Computed properties of Cs2MnBr6 (Fm-3m)

The starting structure is a calculated one from the Open Quantum Materials Database.

Method
Our DFT code relaxed the cell in HSE06, with our DFT code's soft PAW datasets, plane waves to 420 eV, Gaussian smearing of 0.02 eV. A copy was also relaxed with r2SCAN (our DFT code) and the machine-learned potential PET-OMat-S.

Computing times, on virtual CPUs of a shared Intel Xeon server
Method | k-points | One run
HSE06 (our DFT code) | 4×4×4 | 84 s on 4 CPUs
HSE06 (VASP) | 2×2×2 | not given
r2SCAN (our DFT code) | 4×4×4 | 87 s on 1 CPU
r2SCAN+rVV10 (our DFT code) | 4×4×4 | 62 s on 1 CPU
HISS (our DFT code) | 2×2×2 | 2 min on 1 CPU
PET-OMat-S | n/a | under 1 s on 1 CPU
PBEsol+DMFT (w2dynamics) | 6×6×6 | not given
One run is the wall time to compute the 9-atom cell from scratch, at fixed geometry with those k-points, plus any analysis of its bands, orbitals and charges, which differs between methods. Semilocal runs correct the energies, forces and stresses of HSE06 (VASP) and HISS (our DFT code) for a coarse k-mesh, and a single run's time leaves them out. DMFT's k-points and times are for primitive cells, which can have fewer atoms, and one run covers its bands and all the iterations of its loop.

The formation energy's elemental references include the Br2 molecule and antiferromagnetic fcc Mn. Bulk Cs2MnBr6 was computed with parallel spins. At its relaxed geometry under PBEsol, the lower of two antiparallel starts ends within 15 meV per magnetic atom, so the true order is left open. That test may not hold for HSE06, which finds much larger moments.

Structure
The crystal is cubic (Fm-3m). Its primitive cell in extended XYZ format, in Å:
9
Lattice="3.8635 3.8635 5.4638 3.8635 -3.8635 5.4638 7.7269 0 0" pbc="T T T"
Mn 0 0 0
Br 7.727 0 2.467
Br 7.727 0 8.461
Br 5.608 -2.119 5.464
Br 9.846 2.119 5.464
Br 9.846 -2.119 5.464
Br 5.608 2.119 5.464
Cs 11.59 0 8.196
Cs 3.863 0 2.732

Properties
Band gap (eV): HSE06 gives 1.23, r2SCAN gives 0.66
Formation energy (eV/atom): HSE06 gives −1.351, r2SCAN gives −1.556, PET-OMat-S gives −1.355
Spin moment per atom (μB): HSE06 gives 0.33, r2SCAN gives 0.33
Volume per atom (Å³): HSE06 gives 36.25, r2SCAN gives 34.50, PET-OMat-S gives 36.99

In HSE06 the valence edge is mainly Br p; the conduction edge is mainly Br p and Mn d. Dynamical mean-field theory (PBEsol+DMFT in w2dynamics; U = 6.8 eV and J = 0.76 eV on Mn d; a static U of 3 eV on Br p) describes the paramagnet at 600 K. Such results depend on U and J, and a gap is typically 0.6 eV off. The paramagnet is an insulator, whose states are 0% Mn d just below the gap and 33% just above. It has a gap of about 1.2 eV and unscreened d moments of up to 3.4 μB.

Stability
At 0 K, PBEsol in our DFT code finds no imaginary vibration at the zone centre.